Relaxed structures from a DFT study of interstitial B in ZnSe (F-43m)

They can include metastable forms and reference structures, such as a clean host or a free molecule. Learned potentials proposed many of the starting structures, and made any amorphous part.

A periodic cell (BSe64Zn64, charge +1), relaxed in r2SCAN:
129
Lattice="-11.333 0 11.333 0 11.333 11.333 -11.333 11.333 0" pbc="T T T"
Zn -5.665 2.838 2.825
Zn -0.056 2.823 2.842
Zn -8.495 5.67 2.825
Zn -2.84 5.674 2.838
Zn -8.508 11.278 2.841
Se -4.245 4.246 4.244
Se -7.077 7.086 4.241
Se -9.932 9.888 4.258
Se -12.77 12.721 4.257
Zn -8.491 2.845 5.649
Zn -2.847 2.821 5.658
Zn -5.644 5.688 5.65
Zn -0.061 5.704 5.727
Zn -8.5 8.483 5.662
Zn -11.342 11.316 5.668
Zn -5.628 11.274 5.726
Zn -8.511 14.157 5.72
Se -4.216 7.11 7.043
Se -7.064 4.263 7.056
Se -9.92 7.078 7.078
Se -12.756 9.904 7.084
Se -7.096 9.909 7.08
Se -15.584 12.733 7.073
Se -9.931 12.724 7.096
Se -12.746 15.555 7.072
Zn -2.758 5.718 8.423
Zn -5.611 8.556 8.44
Zn -8.488 0.012 8.478
Zn -11.329 2.849 8.483
Zn -5.634 2.871 8.459
Zn -8.456 5.69 8.467
Zn -17.004 8.5 8.506
Zn -11.334 8.496 8.494
Zn -14.167 11.328 8.494
Zn -8.501 11.327 8.508
Zn -11.333 14.157 8.507
Zn -5.664 14.161 8.509
Zn -8.509 17.008 8.507
Se -7.049 7.161 9.822
Se -15.474 15.602 9.803
Se -9.908 4.28 9.905
Se -12.753 7.082 9.916
Se -15.584 9.914 9.917
Se -9.918 9.904 9.915
Se -4.223 9.944 9.893
Se -12.75 12.737 9.911
Se -7.086 12.746 9.912
Se -18.386 12.764 9.901
Se -9.917 15.577 9.909
Se -12.714 18.44 9.886
Zn -5.477 5.815 11.104
Zn -8.746 2.591 11.161
Zn -11.363 5.661 11.337
Zn -14.176 8.493 11.333
Zn -8.455 8.515 11.305
Zn -2.788 8.539 11.284
Zn -17.004 11.319 11.334
Zn -11.327 11.332 11.326
Zn -5.654 11.341 11.317
Zn -0.061 11.273 11.3
Zn -14.129 14.208 11.3
Zn -8.498 14.17 11.329
Zn -2.841 14.164 11.328
Zn -11.319 17.018 11.31
Zn -5.672 16.999 11.334
B -17.955 16.008 12.234
Se -15.588 7.078 12.75
Se -9.92 7.102 12.72
Se -18.414 9.91 12.746
Se -12.752 9.917 12.734
Se -7.074 9.927 12.737
Se -9.915 12.748 12.74
Se -4.246 12.748 12.746
Se -15.561 12.758 12.718
Se -12.726 15.594 12.732
Se -7.084 15.581 12.747
Se -9.91 18.417 12.742
Se -15.519 18.472 12.704
Se -12.761 4.248 12.753
Se -21.347 12.646 12.773
Se -12.753 21.233 12.759
Se -18.993 15.039 13.348
Zn -5.65 8.509 14.117
Zn -14.15 17.014 14.117
Zn -16.993 8.5 14.166
Zn -11.338 8.528 14.157
Zn -14.14 11.335 14.154
Zn -8.497 11.342 14.159
Zn -2.847 11.322 14.159
Zn -11.321 14.171 14.157
Zn -11.335 19.811 14.162
Zn -8.77 5.875 14.434
Zn -16.802 13.909 14.424
Se -12.741 7.092 15.566
Se -15.57 9.926 15.565
Se -9.912 9.924 15.577
Se -12.743 12.761 15.575
Se -7.078 12.751 15.575
Se -15.567 15.608 15.587
Se -9.912 15.587 15.574
Se -18.392 18.434 15.592
Se -12.756 18.404 15.578
Se -15.587 21.232 15.576
Se -18.436 12.646 15.681
Se -21.353 15.556 15.685
Zn -14.138 8.53 16.97
Zn -8.498 8.529 17.008
Zn -5.667 11.329 16.98
Zn -11.324 11.351 16.994
Zn -14.144 14.176 17.006
Zn -17.008 16.994 17.034
Zn -11.331 16.999 16.989
Zn -14.166 19.828 16.994
Se -12.733 9.935 18.403
Se -15.573 12.762 18.413
Se -9.903 12.767 18.409
Se -18.421 15.579 18.431
Se -12.745 15.595 18.417
Se -21.239 18.427 18.414
Se -15.585 18.417 18.421
Se -18.406 21.255 18.417
Zn -11.305 8.534 19.816
Zn -14.141 11.362 19.815
Zn -14.173 16.999 19.837
Se -12.738 12.767 21.242
Se -21.23 21.265 21.241
Se -15.587 15.582 21.252
Se -18.419 18.415 21.251
Zn -19.835 19.833 22.659

A periodic cell (BSe64Zn64, charge -1), relaxed in r2SCAN:
129
Lattice="-11.333 0 11.333 0 11.333 11.333 -11.333 11.333 0" pbc="T T T"
Zn -0.38 2.582 2.685
Zn -5.659 2.833 2.833
Zn -2.87 5.712 2.847
Zn -11.347 8.531 2.815
Se -7.106 7.107 4.249
Se -9.912 9.971 4.214
Se -4.281 4.274 4.265
Se -12.926 12.701 4.395
Zn -8.504 2.837 5.671
Zn -2.91 2.871 5.74
Zn -11.324 5.674 5.684
Zn -5.692 5.699 5.67
Zn -14.168 8.498 5.675
Zn -8.525 8.544 5.651
Zn -11.347 11.363 5.669
Zn -5.553 11.314 5.77
Se -7.101 4.27 7.087
Se -9.909 7.105 7.085
Se -4.25 7.096 7.084
Se -12.737 9.905 7.089
Se -7.089 9.925 7.091
Se -15.607 12.729 7.107
Se -9.916 12.76 7.079
Se -12.744 15.59 7.086
Zn -11.328 2.816 8.542
Zn -5.65 2.855 8.465
Zn -14.162 5.664 8.511
Zn -8.515 5.685 8.514
Zn -2.808 5.681 8.491
Zn -11.343 8.497 8.513
Zn -5.672 8.52 8.5
Zn -14.159 11.321 8.504
Zn -8.512 11.346 8.503
Zn -11.34 14.163 8.497
Se -18.348 12.706 9.824
Se -9.886 4.239 9.945
Se -12.733 7.066 9.926
Se -7.081 7.103 9.914
Se -15.573 9.903 9.918
Se -9.922 9.918 9.924
Se -4.248 9.925 9.915
Se -12.755 12.747 9.923
Se -7.084 12.748 9.921
Se -15.563 15.597 9.896
Se -9.919 15.579 9.917
Se -12.738 18.423 9.918
Zn -8.177 2.986 11.159
Zn -5.554 5.782 11.301
Zn -14.154 8.491 11.328
Zn -8.507 8.5 11.345
Zn -16.99 11.34 11.335
Zn -11.338 11.335 11.338
Zn -5.654 11.341 11.343
Zn -14.175 14.172 11.334
Zn -8.501 14.17 11.332
Zn -11.333 17.001 11.334
Zn -5.671 16.999 11.328
Zn -8.521 19.82 11.297
Zn -14.145 19.854 11.338
Zn -11.324 5.653 11.371
Zn -22.569 11.385 11.429
Se -12.853 4.336 12.733
Se -15.596 7.095 12.739
Se -18.367 9.847 12.707
Se -18.243 15.751 12.736
Se -9.908 7.075 12.764
Se -12.752 9.916 12.752
Se -7.086 9.917 12.753
B -21.997 12.713 12.798
Se -15.591 12.759 12.756
Se -9.918 12.751 12.753
Se -4.237 12.753 12.757
Se -12.752 15.582 12.753
Se -7.087 15.584 12.754
Se -9.921 18.42 12.751
Se -15.532 18.459 12.779
Se -12.781 21.236 12.756
Se -20.189 13.275 13.187
Zn -16.981 8.49 14.171
Zn -11.334 8.493 14.164
Zn -14.169 11.34 14.164
Zn -8.504 11.332 14.17
Zn -16.998 14.192 14.191
Zn -11.335 14.17 14.168
Zn -19.877 16.907 14.18
Zn -14.143 17.012 14.19
Zn -8.506 17.006 14.163
Zn -17.035 19.806 14.181
Zn -14.19 22.622 14.185
Zn -19.574 11.231 14.269
Se -21.353 15.485 15.502
Se -12.739 7.08 15.587
Se -15.554 9.903 15.592
Se -9.915 9.911 15.583
Se -12.745 12.751 15.585
Se -7.09 12.752 15.585
Se -15.55 15.596 15.608
Se -9.919 15.585 15.586
Se -18.448 18.374 15.579
Se -12.721 18.43 15.603
Se -15.624 21.211 15.605
Se -18.257 12.733 15.739
Zn -19.868 14.181 16.926
Zn -22.618 16.942 16.946
Zn -14.132 8.497 17.004
Zn -11.327 11.334 17
Zn -5.685 11.323 17.003
Zn -14.132 14.185 17.022
Zn -17.003 17.001 17.006
Zn -19.835 19.804 16.995
Se -12.736 9.924 18.422
Se -9.918 12.755 18.419
Se -18.433 15.569 18.395
Se -12.716 15.59 18.446
Se -21.258 18.391 18.401
Se -15.577 18.408 18.424
Se -18.427 21.225 18.413
Se -15.521 12.778 18.471
Zn -8.527 11.302 19.816
Zn -17.013 14.178 19.828
Zn -19.832 16.989 19.812
Zn -22.641 19.827 19.825
Zn -16.998 19.827 19.834
Zn -14.126 11.349 19.866
Se -15.597 15.588 21.242
Se -18.42 18.401 21.237
Se -21.26 21.242 21.241
Se -12.743 12.748 21.256
Zn -14.155 14.173 22.643

A periodic cell (BSe27Zn27, charge -1), relaxed in r2SCAN:
55
Lattice="-8.4998 0 8.4998 0 8.4998 8.4998 -8.4998 8.4998 0" pbc="T T T"
Zn -5.602 5.622 0.091
Zn -2.858 5.623 2.861
Zn -8.599 5.794 2.869
Zn -5.667 8.537 2.886
Zn -8.498 11.342 2.871
Zn -6.459 3.272 3.483
Se -4.314 4.225 4.282
Se -7.086 7.121 4.304
Se -9.943 9.927 4.271
Zn -8.192 2.879 5.487
Zn -5.617 5.729 5.716
Zn -8.517 8.556 5.713
Zn -11.371 11.324 5.706
Zn -5.656 11.357 5.723
Zn -8.454 14.142 5.719
Zn -5.929 0.177 5.86
Se -7.022 4.289 7.117
Se -9.946 7.103 7.097
Se -4.154 7.109 7.062
Se -7.067 9.923 7.141
Se -9.905 12.718 7.107
Se -12.727 9.921 7.177
Zn -11.137 2.805 8.341
Zn -8.571 5.593 8.432
Zn -8.487 0.021 8.505
Zn -11.33 8.504 8.549
Zn -5.554 8.513 8.503
Zn -11.293 14.182 8.514
Zn -8.494 11.32 8.576
Zn -14.12 11.385 8.551
Se -4.016 9.955 9.696
Se -7.086 6.917 9.758
Se -9.916 4.23 9.935
Se -15.561 9.937 9.945
Se -9.948 15.653 9.921
Se -12.741 7.085 9.987
Se -9.955 9.927 9.975
Se -12.712 12.793 9.967
Se -7.185 12.855 9.978
Zn -8.568 8.351 11.198
Zn -2.928 8.557 11.312
Zn -5.645 5.744 11.369
Se -6.403 9.447 11.352
Zn -11.31 11.411 11.41
Se -9.874 7.037 12.765
Se -12.722 9.941 12.792
Se -15.553 12.747 12.771
Se -9.913 12.82 12.822
Se -12.82 15.678 12.825
B -6.935 9.958 13.141
Zn -11.414 14.247 14.142
Zn -11.236 8.556 14.17
Se -9.693 9.962 15.432
Se -12.71 12.755 15.612
Se -15.57 15.489 15.71

A periodic cell (BSe64Zn64, atomic moments summing to 0.7 μB), relaxed in r2SCAN:
129
Lattice="-11.333 0 11.333 0 11.333 11.333 -11.333 11.333 0" pbc="T T T"
Zn -5.661 2.834 2.839
Zn -14.165 11.338 2.842
Se -7.03 7.014 4.158
Se -9.964 9.958 4.186
Se -4.24 4.248 4.251
Se -12.745 12.753 4.256
Zn -8.414 8.55 5.433
Zn -8.5 2.835 5.663
Zn -2.835 2.831 5.665
Zn -5.673 5.65 5.665
Zn -11.318 5.679 5.697
Zn -0.004 5.664 5.668
Zn -14.164 8.502 5.665
Zn -11.345 11.327 5.675
B -7.015 9.933 6.258
Se -9.862 7.129 7.007
Se -7.086 4.25 7.085
Se -4.266 7.098 7.08
Se -12.749 9.914 7.089
Se -15.584 12.748 7.082
Se -9.921 12.756 7.091
Se -12.761 15.588 7.084
Se -7.487 9.573 8.032
Zn -5.669 2.834 8.498
Zn -8.509 5.7 8.471
Zn -2.839 5.676 8.495
Zn -11.289 8.496 8.464
Zn -14.168 11.336 8.501
Zn -11.347 14.186 8.499
Zn -5.502 8.301 8.783
Zn -8.731 11.555 8.82
Se -9.919 4.259 9.891
Se -12.725 7.078 9.883
Se -15.583 9.916 9.912
Se -18.415 12.748 9.912
Se -12.757 12.76 9.916
Se -15.581 15.583 9.913
Se -9.922 15.589 9.916
Se -12.754 18.418 9.913
Se -4.195 9.935 9.972
Se -7.059 12.822 9.983
Se -7.088 6.952 10.053
Se -10.051 9.918 10.059
Zn -8.509 2.84 11.308
Zn -11.338 5.659 11.322
Zn -19.829 8.506 11.333
Zn -14.151 8.488 11.293
Zn -16.998 11.335 11.334
Zn -14.165 14.18 11.327
Zn -11.341 17.004 11.33
Zn -8.521 8.485 11.368
Zn -5.671 11.331 11.358
Zn -11.421 11.371 11.424
Zn -8.513 14.211 11.372
Zn -16.971 16.918 11.423
Zn -14.139 19.824 11.371
Se -12.752 4.24 12.739
Se -15.557 7.053 12.699
Se -18.412 9.917 12.749
Se -21.271 12.761 12.714
Se -15.577 12.759 12.738
Se -7.066 15.587 12.749
Se -9.919 18.417 12.74
Se -9.937 7.06 12.771
Se -12.776 9.888 12.768
Se -7.091 9.912 12.756
Se -9.927 12.771 12.77
Se -4.244 12.752 12.757
Se -18.443 15.554 12.776
Se -12.752 15.589 12.752
Se -15.572 18.408 12.775
Se -12.747 21.26 12.754
Zn -16.956 8.483 14.115
Zn -19.84 11.368 14.133
Zn -14.141 11.357 14.141
Zn -8.515 16.975 14.137
Zn -11.335 2.833 14.157
Zn -14.163 5.662 14.153
Zn -11.34 8.491 14.181
Zn -8.508 11.34 14.168
Zn -16.982 14.185 14.155
Zn -11.34 14.188 14.186
Zn -19.844 16.993 14.187
Zn -14.155 17 14.191
Zn -17.001 19.832 14.172
Zn -11.351 19.824 14.152
Se -15.511 9.893 15.491
Se -18.432 12.805 15.519
Se -12.758 7.069 15.589
Se -9.919 9.914 15.582
Se -7.083 12.749 15.582
Se -12.749 12.756 15.586
Se -21.262 15.57 15.596
Se -15.577 15.582 15.591
Se -9.917 15.59 15.59
Se -18.42 18.414 15.585
Se -12.741 18.415 15.594
Se -15.583 21.249 15.585
Zn -17.044 11.258 16.812
Zn -14.162 8.52 16.986
Zn -8.502 8.502 16.999
Zn -11.332 11.338 16.994
Zn -5.668 11.334 16.998
Zn -14.191 14.141 17.017
Zn -19.814 14.171 16.997
Zn -16.996 17.004 16.997
Se -15.646 12.685 18.348
Se -12.748 9.915 18.41
Se -9.916 12.749 18.414
Se -18.419 15.589 18.415
Se -12.756 15.572 18.405
Se -21.253 18.415 18.414
Se -15.58 18.416 18.415
Se -18.417 21.248 18.413
Zn -11.334 8.503 19.83
Zn -14.188 11.347 19.782
Zn -8.501 11.335 19.828
Zn -16.988 14.149 19.78
Zn -11.341 14.167 19.828
Zn -19.836 17.006 19.833
Zn -14.16 16.993 19.826
Zn -16.998 19.834 19.826
Se -12.77 12.741 21.223
Se -15.583 15.56 21.218
Se -18.417 18.418 21.244
Se -21.249 21.247 21.245
Zn -11.348 11.335 22.642
Zn -16.994 16.986 22.63
Zn -14.169 14.162 22.652

A periodic cell (BSe27Zn27, charge +1), relaxed in r2SCAN:
55
Lattice="-8.4998 0 8.4998 0 8.4998 8.4998 -8.4998 8.4998 0" pbc="T T T"
Zn -2.652 0.24 2.811
Zn -2.92 5.631 2.779
Zn -5.753 8.466 2.783
Se -7.151 7.081 4.246
Se -4.287 4.227 4.251
Se -9.778 10.087 4.32
Se -12.071 7.848 4.948
Zn -5.753 5.632 5.626
Zn -2.924 8.462 5.615
Zn -2.831 2.923 5.712
Zn -8.462 8.546 5.718
Zn -5.708 0.249 5.882
Zn -11.159 5.708 5.868
Se -7.187 4.181 6.994
Se -4.338 7.038 7.046
Se -7.049 9.947 7.136
Se -9.922 12.818 7.134
Se -9.766 7.132 7.273
Se -12.718 10.091 7.269
Zn -0.115 8.406 8.404
Zn -2.959 11.285 8.4
Zn -5.857 2.839 8.51
Zn -8.507 5.53 8.525
Zn -2.976 5.694 8.536
Zn -5.682 8.411 8.547
Zn -8.522 11.358 8.523
Zn -5.711 14.175 8.473
Zn -11.321 8.546 8.578
Se -10.053 4.183 9.833
Se -15.7 9.799 9.827
Se -12.795 7.078 9.877
Se -4.294 9.884 9.924
Se -7.104 12.77 9.926
Se -10.013 15.564 9.933
Se -7.046 6.795 10.008
Se -9.912 9.954 9.995
Se -13.076 12.786 9.972
B -5.94 5.38 11.146
Zn -8.562 2.811 11.152
Zn -5.704 11.341 11.329
Zn -11.469 11.374 11.347
Zn -8.549 14.176 11.329
Zn -8.504 8.413 11.356
Zn -13.355 14.968 12.298
Se -15.616 12.753 12.456
Se -10.002 7.036 12.697
Se -12.841 9.873 12.7
Se -7.104 9.881 12.733
Se -10.015 12.782 12.733
Zn -8.533 5.673 14.065
Zn -8.613 11.287 14.081
Zn -14.213 11.361 14.07
Se -10.01 9.859 15.513
Se -12.808 12.78 15.502
Se -15.603 15.557 15.496

A periodic cell (BSe27Zn27, charge +3), relaxed in HSE06:
55
Lattice="-8.4998 0 8.4998 0 8.4998 8.4998 -8.4998 8.4998 0" pbc="T T T"
Zn -0.068 0.06 0.072
Zn -5.788 5.794 0.106
Zn -2.631 2.651 0.18
Zn -2.595 0.254 2.59
Zn -0.202 2.639 2.611
Zn -8.456 5.653 2.837
Zn -5.662 8.455 2.841
Zn -5.676 2.878 2.87
Zn -2.876 5.688 2.877
Se -7.067 7.055 4.245
Se -4.247 4.245 4.251
Se -9.895 9.92 4.304
Zn -8.447 2.82 5.652
Zn -2.866 2.876 5.676
Zn -11.009 5.664 5.668
Zn -5.66 5.654 5.662
Zn -8.45 8.442 5.658
Zn -2.834 8.451 5.662
Zn -5.678 11.006 5.682
Zn -5.788 0.104 5.792
Zn -0.1 5.79 5.788
Se -7.062 4.222 7.067
Se -9.876 7.117 7.134
Se -4.238 7.052 7.071
Se -12.718 9.895 7.07
Se -7.13 9.861 7.138
Se -9.9 12.724 7.076
Zn -5.65 2.821 8.45
Zn -8.437 5.653 8.441
Zn -2.829 5.65 8.456
Zn -5.653 8.438 8.45
Zn -11.339 8.522 8.527
Zn -8.522 11.341 8.526
Se -9.918 4.316 9.908
Se -12.731 7.077 9.912
Se -7.124 7.114 9.882
Se -15.544 9.922 9.934
Se -9.916 9.911 9.921
Se -4.306 9.925 9.894
Se -12.704 12.69 9.863
Se -7.074 12.727 9.907
Se -9.934 15.538 9.94
Zn -5.659 5.663 11.016
Zn -8.522 8.521 11.339
Zn -11.323 11.314 11.327
Se -9.905 7.073 12.732
Se -12.711 9.857 12.718
Se -7.065 9.894 12.722
Se -9.859 12.69 12.711
Se -15.344 12.915 12.949
Se -12.921 15.316 12.933
B -13.782 13.776 13.788
Se -12.942 12.92 15.357
Se -9.928 9.921 15.547
Se -15.666 15.667 15.669

A periodic cell (BSe27Zn27, charge +2, net moment 1 μB), relaxed in HSE06:
55
Lattice="-8.4998 0 8.4998 0 8.4998 8.4998 -8.4998 8.4998 0" pbc="T T T"
Zn -5.62 2.91 2.721
Se -4.221 4.286 4.177
Se -7.12 7.08 4.182
Se -9.913 9.887 4.181
Zn -5.605 0.174 5.56
Zn -8.37 2.856 5.605
Zn -2.763 2.91 5.571
Zn -5.624 5.725 5.577
Zn -8.508 8.502 5.637
Zn -5.698 11.306 5.656
Se -7.05 4.308 7.007
Se -9.919 7.082 7.032
Se -12.666 9.969 6.999
Se -4.232 7.081 7.076
Se -7.11 9.899 7.067
Se -9.905 12.806 7.075
B -8.09 0.379 8.05
Zn -5.64 2.858 8.32
Zn -3.072 5.451 8.449
Zn -8.475 5.714 8.43
Zn -11.288 8.538 8.43
Zn -11.3 2.844 8.531
Zn -14.151 5.724 8.511
Zn -5.683 8.504 8.464
Zn -8.505 11.343 8.46
Zn -9.155 16.11 9.151
Se -15.667 9.833 9.608
Se -9.891 4.289 9.846
Se -12.709 7.123 9.848
Se -7.076 7.082 9.876
Se -9.914 9.936 9.872
Se -4.228 9.892 9.872
Se -7.119 12.808 9.864
Se -12.906 12.594 9.966
Se -10.519 14.982 10.476
Zn -14.175 8.445 11.247
Zn -8.473 8.54 11.245
Zn -8.575 2.847 11.256
Zn -5.762 5.64 11.326
Zn -11.317 5.699 11.271
Zn -11.372 11.246 11.326
Zn -3.048 8.526 11.5
Zn -8.497 13.947 11.529
Se -7.046 9.972 12.629
Se -9.893 7.125 12.664
Se -12.794 9.843 12.751
Se -15.646 12.706 12.751
Se -12.887 15.495 12.848
Se -10.011 12.591 12.867
Zn -8.558 5.723 14.102
Zn -11.295 8.442 14.131
Zn -11.37 14.139 14.22
Se -9.656 9.824 15.633
Se -12.793 12.706 15.606
Se -15.62 15.86 15.576

A periodic cell (BSe27Zn27, charge +1), relaxed in HSE06:
55
Lattice="-8.4998 0 8.4998 0 8.4998 8.4998 -8.4998 8.4998 0" pbc="T T T"
Zn -5.622 2.944 2.696
Se -4.206 4.305 4.159
Se -7.118 7.097 4.162
Se -9.908 9.906 4.164
Zn -5.628 0.18 5.585
Zn -8.376 2.814 5.642
Zn -2.738 2.944 5.565
Zn -5.618 5.745 5.561
Zn -8.512 8.507 5.621
Zn -5.681 11.315 5.641
Se -7.029 4.322 6.983
Se -9.919 7.083 7.028
Se -12.641 10.004 6.971
Se -4.222 7.095 7.068
Se -7.106 9.904 7.056
Se -9.891 12.845 7.08
B -8.213 0.169 8.197
Zn -5.673 2.824 8.321
Zn -8.463 5.706 8.418
Zn -14.178 5.773 8.449
Zn -11.299 8.554 8.416
Zn -11.239 2.795 8.481
Zn -3.076 5.465 8.474
Zn -5.673 8.51 8.463
Zn -8.502 11.36 8.456
Zn -9.288 15.993 9.284
Se -15.647 9.836 9.579
Se -9.878 4.278 9.835
Se -12.709 7.129 9.834
Se -7.128 12.849 9.848
Se -7.071 7.082 9.875
Se -9.911 9.945 9.867
Se -4.219 9.909 9.867
Se -12.92 12.57 9.948
Se -10.67 14.895 10.612
Zn -8.519 2.803 11.197
Zn -14.206 8.492 11.196
Zn -5.752 5.626 11.327
Zn -11.295 5.716 11.253
Zn -8.46 8.556 11.252
Zn -11.379 11.254 11.336
Zn -3.067 8.534 11.516
Zn -8.532 13.963 11.526
Se -7.02 10.002 12.607
Se -9.875 7.132 12.668
Se -15.655 12.699 12.746
Se -12.789 9.823 12.753
Se -9.991 12.567 12.883
Se -12.908 15.499 12.867
Zn -8.494 5.776 14.137
Zn -11.241 8.486 14.168
Zn -11.371 14.125 14.206
Se -15.575 15.876 15.539
Se -9.621 9.82 15.625
Se -12.78 12.697 15.615

A periodic cell (BSe27Zn27, net moment 1 μB), relaxed in HSE06:
55
Lattice="-8.4998 0 8.4998 0 8.4998 8.4998 -8.4998 8.4998 0" pbc="T T T"
Zn -2.608 0.231 2.604
Zn -2.839 5.596 2.823
Zn -5.672 8.453 2.831
Se -7.08 7.018 4.244
Se -4.25 4.178 4.253
Se -9.804 9.962 4.253
Se -12.377 8.055 4.622
Zn -8.521 14.101 5.643
Zn -5.679 5.597 5.663
Zn -8.539 8.4 5.667
Zn -2.847 8.448 5.655
Zn -5.714 11.231 5.676
Zn -11.325 11.294 5.679
Zn -5.896 0.229 5.889
Se -9.979 6.955 7.022
Se -7.109 4.208 7.092
Se -4.257 7.012 7.068
Se -7.107 9.794 7.097
Se -9.901 12.694 7.101
Se -12.75 9.959 7.199
Zn -5.71 2.845 8.549
Zn -8.517 5.673 8.485
Zn -11.334 8.398 8.463
Zn -5.693 8.384 8.51
Zn -8.503 11.243 8.5
Zn -11.358 14.102 8.481
Zn -5.663 14.104 8.52
Zn -8.506 16.933 8.493
Se -4.283 9.902 9.841
Se -9.91 4.206 9.893
Se -12.758 7.019 9.923
Se -9.905 9.793 9.896
Se -15.594 9.853 9.907
Se -12.727 12.668 9.899
Se -7.096 12.678 9.907
Se -9.914 15.503 9.906
Se -7.04 6.948 9.961
Zn -8.453 2.844 11.293
Zn -8.491 8.384 11.308
Zn -11.326 11.233 11.287
Zn -5.668 11.288 11.333
Zn -8.484 14.105 11.339
Zn -14.095 14.014 11.411
Se -9.935 7.013 12.745
Se -12.756 9.858 12.744
Se -7.161 9.903 12.717
Se -9.889 12.63 12.692
B -12.774 14.784 12.732
Se -15.603 12.664 12.776
Zn -11.41 13.919 14.093
Zn -8.527 11.302 14.18
Se -9.921 9.847 15.579
Se -12.81 12.63 15.613
Se -15.593 15.502 15.586
Zn -11.32 11.301 16.974

A periodic cell (BSe27Zn27, charge -1), relaxed in HSE06:
55
Lattice="-8.4998 0 8.4998 0 8.4998 8.4998 -8.4998 8.4998 0" pbc="T T T"
Zn -2.673 0.192 2.638
Zn -2.848 5.564 2.825
Zn -5.67 8.43 2.835
Se -4.256 4.123 4.246
Se -7.084 6.993 4.25
Se -9.755 9.985 4.212
Se -12.269 8.282 4.734
Zn -8.505 14.078 5.639
Zn -5.676 5.563 5.655
Zn -8.58 8.386 5.652
Zn -2.853 8.43 5.65
Zn -11.325 11.221 5.681
Zn -5.711 11.263 5.665
Zn -5.865 0.192 5.822
Se -10.005 6.922 6.991
Se -7.108 4.192 7.099
Se -4.263 6.994 7.066
Se -7.125 9.805 7.052
Se -9.913 12.681 7.092
Se -12.794 9.985 7.251
Zn -8.557 5.668 8.448
Zn -11.351 8.384 8.415
Zn -5.728 8.392 8.468
Zn -8.511 11.235 8.492
Zn -2.807 11.263 8.49
Zn -11.363 14.079 8.5
Zn -5.651 14.067 8.506
Zn -8.486 16.907 8.512
Zn -14.192 11.388 8.614
Se -4.294 9.865 9.806
Se -9.902 4.189 9.898
Se -12.754 6.997 9.919
Se -7.1 6.975 9.906
Se -15.581 9.85 9.921
Se -9.956 9.805 9.871
Se -7.09 12.652 9.907
Se -9.915 15.491 9.921
Se -12.757 12.743 9.973
Zn -8.54 8.396 11.271
Zn -5.67 11.215 11.329
Zn -11.336 11.264 11.289
Zn -16.888 11.385 11.314
Zn -8.493 14.065 11.348
Zn -14.044 14.318 11.466
Se -9.937 6.995 12.738
Se -12.758 9.849 12.741
Se -7.196 9.866 12.703
Se -9.854 12.582 12.716
Se -15.53 12.743 12.745
B -12.695 14.947 12.808
Zn -11.481 13.89 14.014
Zn -8.51 11.261 14.195
Se -9.911 9.803 15.591
Se -12.785 12.583 15.643
Se -15.579 15.491 15.583

A periodic cell (BSe27Zn27, charge +3), relaxed in DD-RSH-CAM:
55
Lattice="-8.4998 0 8.4998 0 8.4998 8.4998 -8.4998 8.4998 0" pbc="T T T"
Zn -0.068 0.058 0.074
Zn -5.782 5.787 0.103
Zn -2.653 2.673 0.167
Zn -2.616 0.244 2.611
Zn -0.19 2.66 2.631
Zn -8.454 5.649 2.834
Zn -5.659 8.453 2.838
Zn -5.675 2.877 2.87
Zn -2.876 5.687 2.877
Se -7.067 7.056 4.244
Se -4.247 4.245 4.251
Se -9.894 9.922 4.31
Zn -8.446 2.816 5.65
Zn -2.866 2.875 5.675
Zn -11.006 5.664 5.672
Zn -5.66 5.653 5.663
Zn -8.45 8.441 5.66
Zn -2.831 8.45 5.66
Zn -5.68 11.004 5.684
Zn -5.78 0.1 5.784
Zn -0.097 5.784 5.782
Se -7.062 4.22 7.067
Se -9.877 7.123 7.14
Se -4.236 7.053 7.07
Se -12.714 9.892 7.066
Se -7.136 9.862 7.144
Se -9.897 12.721 7.072
Zn -5.646 2.817 8.449
Zn -8.436 5.654 8.441
Zn -2.826 5.646 8.455
Zn -5.655 8.437 8.451
Zn -11.339 8.524 8.529
Zn -8.524 11.341 8.529
Se -9.919 4.322 9.908
Se -12.728 7.074 9.909
Se -7.13 7.12 9.883
Se -15.544 9.929 9.94
Se -9.916 9.912 9.921
Se -4.311 9.928 9.893
Se -12.702 12.688 9.863
Se -7.071 12.724 9.904
Se -9.941 15.538 9.947
Zn -5.663 5.664 11.013
Zn -8.524 8.523 11.34
Zn -11.322 11.312 11.325
Se -9.903 7.071 12.729
Se -12.709 9.858 12.716
Se -7.061 9.892 12.718
Se -9.86 12.689 12.71
Se -15.339 12.913 12.945
Se -12.918 15.312 12.93
B -13.781 13.776 13.787
Se -12.939 12.919 15.352
Se -9.935 9.928 15.549
Se -15.661 15.663 15.664

A periodic cell (BSe27Zn27, charge +2, net moment 1 μB), relaxed in DD-RSH-CAM:
55
Lattice="-8.4998 0 8.4998 0 8.4998 8.4998 -8.4998 8.4998 0" pbc="T T T"
Zn -5.616 2.915 2.71
Se -4.219 4.287 4.177
Se -7.127 7.082 4.177
Se -9.911 9.886 4.174
Zn -5.606 0.192 5.563
Zn -8.361 2.844 5.613
Zn -2.75 2.914 5.569
Zn -5.62 5.735 5.573
Zn -8.508 8.503 5.635
Zn -5.698 11.31 5.654
Se -7.048 4.32 7.002
Se -9.922 7.078 7.024
Se -12.652 9.977 6.999
Se -4.225 7.082 7.081
Se -7.107 9.902 7.063
Se -9.906 12.819 7.081
B -8.075 0.399 8.035
Zn -5.648 2.852 8.309
Zn -8.473 5.718 8.43
Zn -11.281 8.539 8.429
Zn -11.291 2.837 8.53
Zn -3.085 5.438 8.462
Zn -14.155 5.732 8.506
Zn -5.681 8.502 8.463
Zn -8.503 11.347 8.457
Zn -9.149 16.103 9.146
Se -15.677 9.822 9.601
Se -9.887 4.296 9.843
Se -12.705 7.127 9.842
Se -7.068 7.079 9.882
Se -4.224 9.886 9.871
Se -9.917 9.951 9.874
Se -7.127 12.819 9.863
Se -12.925 12.572 9.969
Se -10.518 14.979 10.477
Zn -8.571 2.841 11.245
Zn -14.178 8.443 11.243
Zn -8.474 8.54 11.239
Zn -5.759 5.634 11.331
Zn -11.316 5.699 11.27
Zn -11.377 11.243 11.333
Zn -3.051 8.515 11.505
Zn -8.508 13.932 11.544
Se -7.044 9.977 12.614
Se -9.887 7.127 12.661
Se -12.801 9.837 12.757
Se -15.656 12.704 12.751
Se -10.014 12.57 12.887
Se -12.905 15.5 12.863
Zn -8.552 5.73 14.108
Zn -11.291 8.439 14.133
Zn -11.376 14.135 14.216
Se -9.651 9.81 15.644
Se -12.794 12.703 15.615
Se -15.627 15.877 15.583
